Relaxed structures: ZrPdIn5

In ZrPdIn5, one Pd atom in 4 was replaced by Ni, Cu or Pt. All runs used one cell of 28 atoms, in which the atoms and the lattice relaxed.

ZrPdIn5 (P4/mmm), relaxed in r2SCAN (our DFT code):
{"group": "P4/mmm", "cell": {"a": 4.642, "c": 7.201}, "sites": [["In", "1c", 0.5, 0.5, 0], ["In", "4i", 0, 0.5, 0.2901], ["Pd", "1b", 0, 0, 0.5], ["Zr", "1a", 0, 0, 0]]}

ZrPdIn5 (P4/mmm), relaxed in PBEsol (our DFT code):
{"group": "P4/mmm", "cell": {"a": 4.593, "c": 7.181}, "sites": [["In", "1c", 0.5, 0.5, 0], ["In", "4i", 0, 0.5, 0.29], ["Pd", "1b", 0, 0, 0.5], ["Zr", "1a", 0, 0, 0]]}

ZrPdIn5 (P4/mmm), relaxed in BEEF-vdW (VASP):
{"group": "P4/mmm", "cell": {"a": 4.735, "c": 7.304}, "sites": [["In", "1c", 0.5, 0.5, 0], ["In", "4i", 0, 0.5, 0.288], ["Pd", "1b", 0, 0, 0.5], ["Zr", "1a", 0, 0, 0]]}

ZrPdIn5 (P4/mmm), relaxed in HSE06 (our DFT code):
{"group": "P4/mmm", "cell": {"a": 4.619, "c": 7.254}, "sites": [["In", "1c", 0.5, 0.5, 0], ["In", "4i", 0, 0.5, 0.2909], ["Pd", "1b", 0, 0, 0.5], ["Zr", "1a", 0, 0, 0]]}

Ni substituting for Pd in ZrPdIn5 (P4/mmm), 1 in 4, relaxed in r2SCAN (our DFT code):
{"group": "I4/mmm", "cell": {"a": 9.165, "c": 14.58}, "sites": [["In", "8f", 0.25, 0.25, 0.25], ["In", "16n", 0, 0.2441, 0.3981], ["In", "16n", 0, 0.251, 0.1044], ["Ni", "2b", 0, 0, 0.5], ["Pd", "2a", 0, 0, 0], ["Pd", "4c", 0, 0.5, 0], ["Zr", "4d", 0, 0.5, 0.25], ["Zr", "4e", 0, 0, 0.2483]]}

Ni substituting for Pd in ZrPdIn5 (P4/mmm), 1 in 4, relaxed in PBEsol (our DFT code):
{"group": "I4/mmm", "cell": {"a": 9.097, "c": 14.462}, "sites": [["In", "8f", 0.25, 0.25, 0.25], ["In", "16n", 0, 0.2443, 0.3978], ["In", "16n", 0, 0.2509, 0.1047], ["Ni", "2b", 0, 0, 0.5], ["Pd", "2a", 0, 0, 0], ["Pd", "4c", 0, 0.5, 0], ["Zr", "4d", 0, 0.5, 0.25], ["Zr", "4e", 0, 0, 0.2486]]}

Ni substituting for Pd in ZrPdIn5 (P4/mmm), 1 in 4, relaxed in BEEF-vdW (VASP):
{"group": "I4/mmm", "cell": {"a": 9.353, "c": 14.781}, "sites": [["In", "8f", 0.25, 0.25, 0.25], ["In", "16n", 0, 0.2442, 0.3969], ["In", "16n", 0, 0.251, 0.1055], ["Ni", "2b", 0, 0, 0.5], ["Pd", "2a", 0, 0, 0], ["Pd", "4c", 0, 0.5, 0], ["Zr", "4d", 0, 0.5, 0.25], ["Zr", "4e", 0, 0, 0.2477]]}

Ni substituting for Pd in ZrPdIn5 (P4/mmm), 1 in 4, relaxed in HSE06 (our DFT code):
{"group": "I4/mmm", "cell": {"a": 9.149, "c": 14.609}, "sites": [["In", "8f", 0.25, 0.25, 0.25], ["In", "16n", 0, 0.244, 0.3983], ["In", "16n", 0, 0.251, 0.1042], ["Ni", "2b", 0, 0, 0.5], ["Pd", "2a", 0, 0, 0], ["Pd", "4c", 0, 0.5, 0], ["Zr", "4d", 0, 0.5, 0.25], ["Zr", "4e", 0, 0, 0.2485]]}

Cu substituting for Pd in ZrPdIn5 (P4/mmm), 1 in 4, relaxed in r2SCAN (our DFT code):
{"group": "I4/mmm", "cell": {"a": 9.244, "c": 14.483}, "sites": [["Cu", "2b", 0, 0, 0.5], ["In", "8f", 0.25, 0.25, 0.25], ["In", "16n", 0, 0.2474, 0.3972], ["In", "16n", 0, 0.2503, 0.1049], ["Pd", "2a", 0, 0, 0], ["Pd", "4c", 0, 0.5, 0], ["Zr", "4d", 0, 0.5, 0.25], ["Zr", "4e", 0, 0, 0.2504]]}

Cu substituting for Pd in ZrPdIn5 (P4/mmm), 1 in 4, relaxed in PBEsol (our DFT code):
{"group": "I4/mmm", "cell": {"a": 9.156, "c": 14.415}, "sites": [["Cu", "2b", 0, 0, 0.5], ["In", "8f", 0.25, 0.25, 0.25], ["In", "16n", 0, 0.2472, 0.3968], ["In", "16n", 0, 0.2504, 0.1051], ["Pd", "2a", 0, 0, 0], ["Pd", "4c", 0, 0.5, 0], ["Zr", "4d", 0, 0.5, 0.25], ["Zr", "4e", 0, 0, 0.2497]]}

Cu substituting for Pd in ZrPdIn5 (P4/mmm), 1 in 4, relaxed in BEEF-vdW (VASP):
{"group": "I4/mmm", "cell": {"a": 9.443, "c": 14.68}, "sites": [["Cu", "2b", 0, 0, 0.5], ["In", "8f", 0.25, 0.25, 0.25], ["In", "16n", 0, 0.2477, 0.3957], ["In", "16n", 0, 0.2503, 0.1061], ["Pd", "2a", 0, 0, 0], ["Pd", "4c", 0, 0.5, 0], ["Zr", "4d", 0, 0.5, 0.25], ["Zr", "4e", 0, 0, 0.2499]]}

Cu substituting for Pd in ZrPdIn5 (P4/mmm), 1 in 4, relaxed in HSE06 (our DFT code):
{"group": "I4/mmm", "cell": {"a": 9.241, "c": 14.5}, "sites": [["Cu", "2b", 0, 0, 0.5], ["In", "8f", 0.25, 0.25, 0.25], ["In", "16n", 0, 0.2483, 0.3973], ["In", "16n", 0, 0.2501, 0.1049], ["Pd", "2a", 0, 0, 0], ["Pd", "4c", 0, 0.5, 0], ["Zr", "4d", 0, 0.5, 0.25], ["Zr", "4e", 0, 0, 0.2516]]}

Pt substituting for Pd in ZrPdIn5 (P4/mmm), 1 in 4, relaxed in r2SCAN (our DFT code):
{"group": "I4/mmm", "cell": {"a": 9.261, "c": 14.472}, "sites": [["In", "8f", 0.25, 0.25, 0.25], ["In", "16n", 0, 0.2498, 0.1045], ["In", "16n", 0, 0.2505, 0.3947], ["Pd", "2a", 0, 0, 0], ["Pd", "4c", 0, 0.5, 0], ["Pt", "2b", 0, 0, 0.5], ["Zr", "4d", 0, 0.5, 0.25], ["Zr", "4e", 0, 0, 0.2488]]}

Pt substituting for Pd in ZrPdIn5 (P4/mmm), 1 in 4, relaxed in PBEsol (our DFT code):
{"group": "I4/mmm", "cell": {"a": 9.19, "c": 14.362}, "sites": [["In", "8f", 0.25, 0.25, 0.25], ["In", "16n", 0, 0.2497, 0.1048], ["In", "16n", 0, 0.2507, 0.3945], ["Pd", "2a", 0, 0, 0], ["Pd", "4c", 0, 0.5, 0], ["Pt", "2b", 0, 0, 0.5], ["Zr", "4d", 0, 0.5, 0.25], ["Zr", "4e", 0, 0, 0.2491]]}

Pt substituting for Pd in ZrPdIn5 (P4/mmm), 1 in 4, relaxed in BEEF-vdW (VASP):
{"group": "I4/mmm", "cell": {"a": 9.457, "c": 14.635}, "sites": [["In", "8f", 0.25, 0.25, 0.25], ["In", "16n", 0, 0.2498, 0.1057], ["In", "16n", 0, 0.2503, 0.3937], ["Pd", "2a", 0, 0, 0], ["Pd", "4c", 0, 0.5, 0], ["Pt", "2b", 0, 0, 0.5], ["Zr", "4d", 0, 0.5, 0.25], ["Zr", "4e", 0, 0, 0.249]]}

Pt substituting for Pd in ZrPdIn5 (P4/mmm), 1 in 4, relaxed in HSE06 (our DFT code):
{"group": "I4/mmm", "cell": {"a": 9.241, "c": 14.507}, "sites": [["In", "8f", 0.25, 0.25, 0.25], ["In", "16n", 0, 0.2497, 0.1043], ["In", "16n", 0, 0.2505, 0.3949], ["Pd", "2a", 0, 0, 0], ["Pd", "4c", 0, 0.5, 0], ["Pt", "2b", 0, 0, 0.5], ["Zr", "4d", 0, 0.5, 0.25], ["Zr", "4e", 0, 0, 0.2489]]}
